Relaxed structures: Mg2ZrS3O

In Mg2ZrS3O, every Zr atom was replaced by Sn or Hf. Each began in the structure of Mg2ZrS3O, and the atoms and the lattice relaxed within its symmetry.

Mg2ZrS3O (Cm), relaxed in vdW-DF-cx (VASP):
{"group": "Cm", "cell": {"a": 13.939, "b": 3.613, "c": 5.713, "beta": 98.88}, "sites": [["Mg", "2a", 0.1181, 0.5, 0.5041], ["Mg", "2a", 0.3378, 0, 0.4807], ["O", "2a", 0.0571, 0.5, 0.8015], ["S", "2a", 0.1731, 0, 0.2744], ["S", "2a", 0.3402, 0.5, 0.7574], ["S", "2a", 0.4594, 0, 0.2317], ["Zr", "2a", 0.0145, 0, 0.9502]]}

Mg2ZrS3O (Cm), relaxed in r2SCAN+D3(BJ) (our DFT code):
{"group": "Cm", "cell": {"a": 14.067, "b": 3.621, "c": 5.717, "beta": 97.97}, "sites": [["Mg", "2a", 0.1109, 0.5, 0.499], ["Mg", "2a", 0.3352, 0, 0.4769], ["O", "2a", 0.0599, 0.5, 0.8057], ["S", "2a", 0.1717, 0, 0.2866], ["S", "2a", 0.3479, 0.5, 0.7496], ["S", "2a", 0.458, 0, 0.2306], ["Zr", "2a", 0.0164, 0, 0.9516]]}

Mg2ZrS3O (Cm), relaxed in TM (VASP):
{"group": "Cm", "cell": {"a": 13.969, "b": 3.618, "c": 5.705, "beta": 98.44}, "sites": [["Mg", "2a", 0.1152, 0.5, 0.4996], ["Mg", "2a", 0.3368, 0, 0.4811], ["O", "2a", 0.0584, 0.5, 0.8021], ["S", "2a", 0.1731, 0, 0.2788], ["S", "2a", 0.3426, 0.5, 0.7556], ["S", "2a", 0.4588, 0, 0.2329], ["Zr", "2a", 0.0151, 0, 0.95]]}

Mg2ZrS3O (Cm), relaxed in HSE06 (our DFT code):
{"group": "Cm", "cell": {"a": 14.359, "b": 3.626, "c": 5.798, "beta": 98.45}, "sites": [["Mg", "2a", 0.1024, 0.5, 0.5011], ["Mg", "2a", 0.3345, 0, 0.4664], ["O", "2a", 0.0617, 0.5, 0.8147], ["S", "2a", 0.1681, 0, 0.3063], ["S", "2a", 0.3582, 0.5, 0.735], ["S", "2a", 0.4562, 0, 0.222], ["Zr", "2a", 0.0188, 0, 0.9546]]}

Mg2ZrS3O (Cm), relaxed in HSE12s (our DFT code):
{"group": "Cm", "cell": {"a": 14.345, "b": 3.62, "c": 5.787, "beta": 98.53}, "sites": [["Mg", "2a", 0.1022, 0.5, 0.5029], ["Mg", "2a", 0.3344, 0, 0.465], ["O", "2a", 0.0618, 0.5, 0.815], ["S", "2a", 0.1677, 0, 0.3076], ["S", "2a", 0.3586, 0.5, 0.7329], ["S", "2a", 0.4563, 0, 0.2217], ["Zr", "2a", 0.0191, 0, 0.9549]]}

Mg2SnS3O (Cm), relaxed in PBEsol (our DFT code):
{"group": "Cm", "cell": {"a": 14.426, "b": 3.643, "c": 5.812, "beta": 102.44}, "sites": [["Mg", "2a", 0.1629, 0.5, 0.5561], ["Mg", "2a", 0.3934, 0, 0.4754], ["O", "2a", 0.4358, 0, 0.1788], ["S", "2a", 0.0429, 0.5, 0.7826], ["S", "2a", 0.1454, 0, 0.2883], ["S", "2a", 0.3354, 0.5, 0.687], ["Sn", "2a", 0.4843, 0.5, 0.0318]]}

Mg2SnS3O (Cm), relaxed in vdW-DF-cx (VASP):
{"group": "Cm", "cell": {"a": 14.388, "b": 3.65, "c": 5.802, "beta": 101.89}, "sites": [["Mg", "2a", 0.1626, 0.5, 0.5506], ["Mg", "2a", 0.39, 0, 0.4773], ["O", "2a", 0.4369, 0, 0.1839], ["S", "2a", 0.0418, 0.5, 0.7779], ["S", "2a", 0.1491, 0, 0.2809], ["S", "2a", 0.3341, 0.5, 0.696], ["Sn", "2a", 0.4856, 0.5, 0.0334]]}

Mg2SnS3O (Cm), relaxed in r2SCAN+D3(BJ) (our DFT code):
{"group": "Cm", "cell": {"a": 14.336, "b": 3.631, "c": 5.76, "beta": 101.31}, "sites": [["Mg", "2a", 0.1085, 0.5, 0.5212], ["Mg", "2a", 0.3359, 0, 0.4489], ["O", "2a", 0.0635, 0.5, 0.8177], ["S", "2a", 0.1657, 0, 0.3043], ["S", "2a", 0.3534, 0.5, 0.7178], ["S", "2a", 0.458, 0, 0.223], ["Sn", "2a", 0.015, 0, 0.967]]}

Mg2HfS3O (Cm), relaxed in PBEsol (our DFT code):
{"group": "Cm", "cell": {"a": 14.206, "b": 3.58, "c": 5.748, "beta": 99.28}, "sites": [["Hf", "2a", 0.017, 0, 0.9554], ["Mg", "2a", 0.1081, 0.5, 0.5052], ["Mg", "2a", 0.336, 0, 0.467], ["O", "2a", 0.0601, 0.5, 0.8132], ["S", "2a", 0.169, 0, 0.2917], ["S", "2a", 0.3524, 0.5, 0.7435], ["S", "2a", 0.4575, 0, 0.224]]}

Mg2HfS3O (Cm), relaxed in vdW-DF-cx (VASP):
{"group": "Cm", "cell": {"a": 13.959, "b": 3.579, "c": 5.705, "beta": 99.19}, "sites": [["Hf", "2a", 0.0145, 0, 0.9529], ["Mg", "2a", 0.1173, 0.5, 0.507], ["Mg", "2a", 0.3376, 0, 0.4763], ["O", "2a", 0.0568, 0.5, 0.8048], ["S", "2a", 0.1721, 0, 0.2733], ["S", "2a", 0.3422, 0.5, 0.7553], ["S", "2a", 0.4596, 0, 0.2305]]}

Mg2HfS3O (Cm), relaxed in r2SCAN+D3(BJ) (our DFT code):
{"group": "Cm", "cell": {"a": 14.078, "b": 3.591, "c": 5.712, "beta": 98.43}, "sites": [["Hf", "2a", 0.0162, 0, 0.9546], ["Mg", "2a", 0.1106, 0.5, 0.5026], ["Mg", "2a", 0.3352, 0, 0.4725], ["O", "2a", 0.0597, 0.5, 0.8087], ["S", "2a", 0.1707, 0, 0.2855], ["S", "2a", 0.3495, 0.5, 0.7469], ["S", "2a", 0.4581, 0, 0.2292]]}

Mg2HfS3O (Cm), relaxed in TM (VASP):
{"group": "Cm", "cell": {"a": 13.976, "b": 3.577, "c": 5.691, "beta": 98.86}, "sites": [["Hf", "2a", 0.015, 0, 0.953], ["Mg", "2a", 0.1149, 0.5, 0.5034], ["Mg", "2a", 0.3367, 0, 0.4764], ["O", "2a", 0.0579, 0.5, 0.8056], ["S", "2a", 0.1721, 0, 0.2765], ["S", "2a", 0.3443, 0.5, 0.7538], ["S", "2a", 0.4591, 0, 0.2314]]}

Mg2HfS3O (Cm), relaxed in HSE06 (our DFT code):
{"group": "Cm", "cell": {"a": 14.356, "b": 3.607, "c": 5.796, "beta": 98.84}, "sites": [["Hf", "2a", 0.0188, 0, 0.9575], ["Mg", "2a", 0.1023, 0.5, 0.504], ["Mg", "2a", 0.3345, 0, 0.4634], ["O", "2a", 0.062, 0.5, 0.8171], ["S", "2a", 0.1673, 0, 0.305], ["S", "2a", 0.359, 0.5, 0.7322], ["S", "2a", 0.4562, 0, 0.2208]]}

Mg2HfS3O (Cm), relaxed in HSE12s (our DFT code):
{"group": "Cm", "cell": {"a": 14.344, "b": 3.601, "c": 5.783, "beta": 98.89}, "sites": [["Hf", "2a", 0.019, 0, 0.9575], ["Mg", "2a", 0.1022, 0.5, 0.5054], ["Mg", "2a", 0.3344, 0, 0.4623], ["O", "2a", 0.0619, 0.5, 0.817], ["S", "2a", 0.167, 0, 0.306], ["S", "2a", 0.3591, 0.5, 0.7308], ["S", "2a", 0.4564, 0, 0.2209]]}
